Relaxed structures: Ca3YAl8

In Ca3YAl8, one Al atom in 24 (site 3 of 4) was replaced by Si or Sn. All runs used one cell of 36 atoms, in which the atoms and the lattice relaxed.

Ca3YAl8 (P3m1), relaxed in PBEsol:
{"group": "P3m1", "cell": {"a": 5.613, "c": 9.039}, "sites": [["Al", "1b", "1/3", "2/3", 0.4311], ["Al", "1b", "1/3", "2/3", 0.9323], ["Al", "3d", 0.1627, 0.3254, 0.6862], ["Al", "3d", 0.5047, 0.0095, 0.1796], ["Ca", "1a", 0, 0, 0.3664], ["Ca", "1a", 0, 0, 0.9999], ["Ca", "1c", "2/3", "1/3", 0.4984], ["Y", "1c", "2/3", "1/3", 0.8646]]}

Ca3YAl8 (P3m1), relaxed in r2SCAN+SOC:
{"group": "P3m1", "cell": {"a": 5.643, "c": 9.085}, "sites": [["Al", "1b", "1/3", "2/3", 0.0675], ["Al", "1b", "1/3", "2/3", 0.5689], ["Al", "3d", 0.163, 0.326, 0.3139], ["Al", "3d", 0.5046, 0.0092, 0.8203], ["Ca", "1a", 0, 0, 0], ["Ca", "1a", 0, 0, 0.6336], ["Ca", "1c", "2/3", "1/3", 0.5018], ["Y", "1c", "2/3", "1/3", 0.1354]]}

Si substituting for Al (site 3 of 4) in Ca3YAl8 (P3m1), 1 in 24, relaxed in r2SCAN:
36
Lattice="0.005 -0.0029 9.0723 -0.0219 9.7338 -0.0031 -8.4406 -4.848 -0.0031" pbc="T T T"
Ca -8.428 -4.825 0.012
Ca -5.648 -0.01 0.012
Ca -2.835 4.877 0
Si -7.124 -2.368 1.595
Al -4.198 -2.406 1.633
Al -2.819 -0.036 1.631
Al -7.013 2.472 1.627
Al -4.279 2.464 1.626
Al -1.38 2.475 1.63
Al -0.027 4.819 1.63
Al -5.649 4.851 1.63
Al -1.467 7.334 1.626
Ca -8.422 -4.821 3.302
Ca -5.649 -0.017 3.302
Ca -2.835 4.877 3.319
Al -8.452 1.634 3.9
Al -2.813 1.629 3.903
Al -5.629 6.49 3.912
Ca -8.428 -1.615 4.495
Ca -5.637 3.258 4.514
Ca -2.834 8.113 4.514
Al -5.624 -1.588 6.218
Al -7.004 0.803 6.222
Al -4.253 0.798 6.222
Al -1.369 0.791 6.225
Al -8.452 3.297 6.219
Al -2.809 3.277 6.221
Al -7.072 5.677 6.215
Al -4.195 5.662 6.221
Al -1.436 5.655 6.221
Y -5.636 3.26 7.848
Y -2.835 8.111 7.848
Y -8.431 -1.613 7.856
Al -8.447 1.635 8.46
Al -2.811 1.624 8.463
Al -5.643 6.499 8.467

Si substituting for Al (site 3 of 4) in Ca3YAl8 (P3m1), 1 in 24, relaxed in PBEsol:
36
Lattice="0.0034 -0.002 9.0245 -0.0173 9.6825 -0.0021 -8.394 -4.8263 -0.0021" pbc="T T T"
Ca -8.381 -4.802 0.013
Ca -5.616 -0.013 0.013
Ca -2.816 4.85 0.002
Si -7.074 -2.364 1.589
Al -4.177 -2.393 1.623
Al -2.803 -0.039 1.621
Al -6.969 2.457 1.619
Al -4.254 2.45 1.618
Al -1.363 2.457 1.621
Al -5.617 4.824 1.621
Al -0.017 4.788 1.621
Al -1.457 7.295 1.618
Ca -8.377 -4.799 3.287
Ca -5.617 -0.019 3.287
Ca -2.817 4.851 3.302
Al -8.403 1.623 3.881
Al -2.797 1.62 3.883
Al -5.602 6.458 3.886
Ca -8.381 -1.609 4.474
Ca -5.604 3.24 4.493
Ca -2.815 8.069 4.493
Al -5.594 -1.577 6.186
Al -6.963 0.796 6.192
Al -4.233 0.792 6.191
Al -1.361 0.786 6.194
Al -8.404 3.28 6.189
Al -2.794 3.263 6.19
Al -7.033 5.643 6.184
Al -4.168 5.631 6.191
Al -1.43 5.624 6.19
Y -8.382 -1.609 7.817
Y -5.603 3.242 7.808
Y -2.817 8.067 7.808
Al -5.595 -3.218 8.424
Al -8.398 1.623 8.416
Al -2.795 1.615 8.418

Si substituting for Al (site 3 of 4) in Ca3YAl8 (P3m1), 1 in 24, relaxed in r2SCAN+SOC:
36
Lattice="0.0056 -0.0033 9.0672 -0.0218 9.7355 -0.0035 -8.4422 -4.8489 -0.0035" pbc="T T T"
Ca -8.43 -4.825 0.012
Ca -5.65 -0.01 0.012
Ca -2.836 4.878 0
Si -7.128 -2.367 1.593
Al -4.197 -2.407 1.632
Al -2.819 -0.036 1.629
Al -7.014 2.472 1.626
Al -4.279 2.464 1.625
Al -1.381 2.475 1.628
Al -0.027 4.82 1.628
Al -5.65 4.851 1.629
Al -1.467 7.335 1.625
Ca -8.424 -4.822 3.3
Ca -5.65 -0.017 3.3
Ca -2.834 4.877 3.317
Al -8.452 1.634 3.898
Al -2.813 1.629 3.901
Al -5.629 6.491 3.91
Ca -8.43 -1.615 4.492
Ca -5.637 3.259 4.511
Ca -2.834 8.114 4.511
Al -5.625 -1.587 6.214
Al -7.005 0.803 6.218
Al -4.254 0.798 6.218
Al -1.369 0.791 6.222
Al -8.453 3.298 6.214
Al -2.809 3.277 6.218
Al -7.073 5.678 6.21
Al -4.194 5.662 6.218
Al -1.436 5.656 6.218
Y -5.636 3.26 7.842
Y -2.835 8.112 7.842
Y -8.432 -1.614 7.851
Al -8.447 1.634 8.455
Al -2.811 1.624 8.458
Al -5.644 6.499 8.462

Sn substituting for Al (site 3 of 4) in Ca3YAl8 (P3m1), 1 in 24, relaxed in r2SCAN:
36
Lattice="0.0056 -0.0032 9.1175 -0.044 9.7815 -0.0034 -8.493 -4.8527 -0.0034" pbc="T T T"
Sn -7.171 -2.364 1.645
Al -2.848 -0.027 1.635
Al -7.077 2.505 1.632
Al -4.329 2.468 1.629
Al -1.511 2.513 1.638
Al -5.663 4.839 1.632
Al -0.116 4.93 1.638
Al -4.206 7.363 1.632
Al -1.485 7.393 1.629
Ca -5.675 0.024 3.343
Ca 0.002 -0.001 3.346
Ca -2.87 4.909 3.343
Al -2.844 1.637 3.935
Al -8.516 1.669 3.931
Al -5.63 6.502 3.989
Ca -5.685 3.28 4.541
Ca -0.02 3.264 4.548
Ca -2.866 8.161 4.541
Al -8.52 3.331 6.248
Al -7.14 5.719 6.247
Al -4.212 5.684 6.246
Al -5.663 -1.579 6.251
Al -7.057 0.822 6.253
Al -4.285 0.809 6.251
Al -1.38 0.797 6.256
Al -2.84 3.294 6.251
Al -1.456 5.691 6.251
Y -5.682 3.281 7.877
Y -0.023 3.265 7.868
Y -2.866 8.158 7.877
Al -2.842 1.633 8.493
Al -8.512 1.67 8.49
Al -5.63 6.503 8.452
Ca -5.672 0.021 9.107
Ca 0.006 -0.002 9.11
Ca -2.863 4.905 9.105

Sn substituting for Al (site 3 of 4) in Ca3YAl8 (P3m1), 1 in 24, relaxed in PBEsol:
36
Lattice="0.0047 -0.0027 9.0672 -0.041 9.7298 -0.0028 -8.4467 -4.8293 -0.0028" pbc="T T T"
Sn -7.129 -2.355 1.635
Al -2.831 -0.03 1.625
Al -7.035 2.49 1.622
Al -4.305 2.453 1.62
Al -1.495 2.502 1.628
Al -5.63 4.813 1.622
Al -0.112 4.897 1.628
Al -4.181 7.322 1.622
Al -1.475 7.355 1.62
Ca -5.644 0.022 3.325
Ca 0.002 0 3.328
Ca -2.853 4.882 3.325
Al -2.828 1.627 3.913
Al -8.468 1.659 3.911
Al -5.598 6.468 3.964
Ca -0.018 3.246 4.525
Ca -5.652 3.262 4.518
Ca -2.849 8.117 4.518
Al -5.633 -1.568 6.218
Al -7.016 0.815 6.22
Al -4.265 0.803 6.218
Al -1.371 0.792 6.223
Al -8.473 3.316 6.215
Al -2.824 3.28 6.219
Al -7.104 5.686 6.215
Al -4.186 5.652 6.214
Al -1.451 5.659 6.219
Y -0.021 3.248 7.825
Y -5.65 3.263 7.835
Y -2.849 8.115 7.835
Al -2.827 1.623 8.445
Al -8.464 1.66 8.442
Al -5.599 6.468 8.405
Ca -5.642 0.019 9.058
Ca 0.005 0 9.06
Ca -2.846 4.879 9.056

Sn substituting for Al (site 3 of 4) in Ca3YAl8 (P3m1), 1 in 24, relaxed in r2SCAN+SOC:
36
Lattice="0.0061 -0.0035 9.1118 -0.0438 9.7834 -0.0038 -8.4946 -4.8537 -0.0038" pbc="T T T"
Sn -7.173 -2.364 1.643
Al -2.848 -0.028 1.634
Al -7.077 2.506 1.63
Al -4.329 2.469 1.628
Al -1.51 2.514 1.637
Al -5.664 4.839 1.631
Al -0.115 4.93 1.637
Al -4.206 7.365 1.631
Al -1.486 7.394 1.628
Ca -5.676 0.023 3.34
Ca 0.003 -0.001 3.344
Ca -2.87 4.91 3.34
Al -2.844 1.637 3.932
Al -8.517 1.67 3.928
Al -5.63 6.503 3.987
Ca -5.685 3.28 4.538
Ca -0.02 3.264 4.545
Ca -2.867 8.162 4.538
Al -5.664 -1.58 6.246
Al -7.058 0.822 6.248
Al -4.286 0.809 6.246
Al -8.521 3.333 6.243
Al -2.84 3.295 6.248
Al -7.142 5.72 6.243
Al -4.212 5.684 6.242
Al -1.456 5.691 6.248
Al -1.38 0.797 6.252
Y -5.683 3.281 7.871
Y -0.022 3.266 7.862
Y -2.866 8.16 7.871
Al -5.631 6.504 8.445
Al -2.842 1.633 8.488
Al -8.513 1.67 8.484
Ca -5.673 0.021 9.101
Ca 0.006 -0.002 9.105
Ca -2.863 4.906 9.1
